Relaxed structures: HfZrTiO6

In HfZrTiO6, every Hf atom was replaced by Ge or Nb. Each began in the structure of HfZrTiO6, and the atoms and the lattice relaxed within its symmetry.

GeZrTiO6 (P3m1), held on the lattice of HfZrTiO6, relaxed in PBE (VASP):
{"group": "P3m1", "cell": {"a": 3.566, "c": 8.589}, "sites": [["Ge", "1c", "2/3", "1/3", 0.3388], ["O", "1a", 0, 0, 0.4227], ["O", "1a", 0, 0, 0.9171], ["O", "1b", "1/3", "2/3", 0.2722], ["O", "1b", "1/3", "2/3", 0.7353], ["O", "1c", "2/3", "1/3", 0.103], ["O", "1c", "2/3", "1/3", 0.5697], ["Ti", "1a", 0, 0, 0.6445], ["Zr", "1b", "1/3", "2/3", 0.9968]]}
